Relaxed structures: Li6SbBi

One point defect at a time was put into strained Li6SbBi: Li vacancy (next to 1 Bi, 10 Li and 3 Sb); Sb vacancy; Bi-on-Sb antisite. The perfect cell has 32 atoms. Its lattice was held, and the atoms relaxed.

A neutral Li vacancy (next to 1 Bi, 10 Li and 3 Sb) in Li6SbBi (R-3m), under -0.5% of biaxial strain in the (0001) plane ({111} on the underlying cubic axes), 32-atom cell, spin-polarized, relaxed in PBEsol (VASP):
{"group": "R3m", "cell": {"a": 9.242, "c": 22.75}, "sites": [["Bi", "3a", 0, 0, 0.9986], ["Bi", "9b", 0.1681, 0.3363, 0.3337], ["Li", "3a", 0, 0, 0.2101], ["Li", "3a", 0, 0, 0.3791], ["Li", "3a", 0, 0, 0.6239], ["Li", "3a", 0, 0, 0.7522], ["Li", "3a", 0, 0, 0.8738], ["Li", "9b", 0.0078, 0.5039, 0.3752], ["Li", "9b", 0.0091, 0.5046, 0.1245], ["Li", "9b", 0.0786, 0.5393, 0.7608], ["Li", "9b", 0.1683, 0.3367, 0.5827], ["Li", "9b", 0.1706, 0.3412, 0.2101], ["Li", "9b", 0.1724, 0.3447, 0.9574], ["Sb", "3a", 0, 0, 0.5029], ["Sb", "9b", 0.0026, 0.5013, 0.4999]]}

A neutral Sb vacancy in Li6SbBi (R-3m), under -0.5% of biaxial strain in the (0001) plane ({111} on the underlying cubic axes), 32-atom cell, spin-polarized, relaxed in PBEsol (VASP):
{"group": "R-3m", "cell": {"a": 9.242, "c": 22.75}, "sites": [["Bi", "3b", 0, 0, 0.5], ["Bi", "9d", 0, 0.5, 0.5], ["Li", "6c", 0, 0, 0.1192], ["Li", "6c", 0, 0, 0.2491], ["Li", "6c", 0, 0, 0.3708], ["Li", "18h", 0.0057, 0.5029, 0.877], ["Li", "18h", 0.0068, 0.5034, 0.6273], ["Li", "18h", 0.0183, 0.5091, 0.246], ["Sb", "9e", 0, 0.5, 0]]}

A neutral Bi-on-Sb antisite in Li6SbBi (R-3m), under -0.5% of biaxial strain in the (0001) plane ({111} on the underlying cubic axes), 32-atom cell, relaxed in PBEsol (VASP):
{"group": "R-3m", "cell": {"a": 9.242, "c": 22.75}, "sites": [["Bi", "3a", 0, 0, 0], ["Bi", "3b", 0, 0, 0.5], ["Bi", "9d", 0, 0.5, 0.5], ["Li", "6c", 0, 0, 0.1249], ["Li", "6c", 0, 0, 0.25], ["Li", "6c", 0, 0, 0.3738], ["Li", "18h", 0.0001, 0.5, 0.25], ["Li", "18h", 0.0002, 0.5001, 0.1237], ["Li", "18h", 0.0032, 0.5016, 0.3741], ["Sb", "9e", 0, 0.5, 0]]}
